Tetragonal Cs6Co2O5 from first principles

The starting structure is that of K6Co2O5 (P42/mnm), with K replaced by Cs.

Method
VASP relaxed the atoms and the lattice in PBE+U, with PBE PAW potentials (O, Co, Cs_sv), a 520 eV cutoff, Gaussian smearing of 0.05 eV, U = 3.32 eV on Co d and 3×3×2 k-points along the computed cell's own vectors. r2SCAN was run once at that geometry, with no U, from the same starting spins. The spins are collinear and spin–orbit coupling is left out, so no moment has an orbital part. An atom's moment is the part within a sphere round it, so the atoms' moments needn't add up to the cell's. In a test, such moments on V to Ni lay typically 0.2 to 0.4 μB from measured ordered moments. In a test, a search of spin orders like the one below ended with antiparallel spins for three in four known antiferromagnets, and with parallel ones for seven in eight ferromagnets.

Computing times, on virtual CPUs of a shared Intel Xeon server
Method | k-points | Work | Runs | Total CPU time
PBE+U (VASP) | 3×3×2 | 1 cell of 26 atoms, relaxed | 6 | 3.7 h
r2SCAN (VASP) | 3×3×2 | 1 cell of 26 atoms, fixed geometry | 1 | 74 min
A total includes any relaxation, mostly from another method's geometry, and further runs for band edges, spin states, other properties or references, whose cells and meshes can differ.

The PBE+U formation energy is against the pure elements, each relaxed by the same method but with no U on Co. It includes the fitted corrections of Wang et al. (2021) that the Materials Project uses: −0.687 eV for each O and −1.638 eV for each Co. In a test on known compounds, such values lay typically 0.05 eV per atom from measured enthalpies, and over 0.18 in one case of ten. It doesn't show whether the crystal is stable against other compounds.

Structure
The crystal is tetragonal (P42/mnm). Its 26-atom cell in POSCAR format:
Cs6Co2O5
1.0
7.288 0 0
0 7.288 0
0 0 12.8685
O Co Cs
10 4 12
Direct
0 0 0.5
0.5 0.5 0
0.7723 0.7723 0.1278
0.7277 0.2723 0.3722
0.7723 0.7723 0.8722
0.7277 0.2723 0.6278
0.2277 0.2277 0.1278
0.2277 0.2277 0.8722
0.2723 0.7277 0.6278
0.2723 0.7277 0.3722
0.1942 0.8058 0.5
0.6942 0.6942 0
0.8058 0.1942 0.5
0.3058 0.3058 0
0.5 0.5 0.7766
0 0 0.2766
0 0 0.7234
0.5 0.5 0.2234
0.8157 0.1843 0
0.1843 0.8157 0
0.3157 0.3157 0.5
0.6843 0.6843 0.5
0.5 0 0.75
0 0.5 0.25
0 0.5 0.75
0.5 0 0.25

Spin moments in μB, in the same order of atoms:
PBE+U: 0.00 0.00 0.14 −0.14 0.14 −0.14 −0.14 −0.14 0.14 0.14 2.52 2.52 −2.52 −2.52 0.00 0.00 0.00 0.00 0.00 0.00 0.00 0.00 0.00 0.00 0.00 0.00
r2SCAN: 0.00 0.00 0.19 −0.19 0.19 −0.19 −0.19 −0.19 0.19 0.19 2.46 2.46 −2.46 −2.46 0.00 0.00 0.00 0.00 0.00 0.00 0.00 0.00 0.00 0.00 0.00 0.00

Results
Net spin moment of the 26-atom cell: PBE+U gives 0.00 μB, r2SCAN gives 0.00 μB
Formation energy: PBE+U gives −1.346 eV/atom
Volume: PBE+U gives 26.29 Å³ per atom

In PBE+U the state given has antiparallel spins that cancel, and a gap at the computed k-points. Its spins started with sizes of 4 μB on Co. The crystal was first relaxed from a start with parallel spins, and two other patterns of signs were then tried at that geometry. The lower lay 42 meV per atom of Co below the first state, so it was relaxed in its turn and is the one given. The first had parallel spins, with a net moment of 12.00 μB for this cell. An order that wasn't tried may lie lower. The relaxation kept the symmetry of the atoms and their starting spins. Any distortions of under 0.02 Å were then averaged out.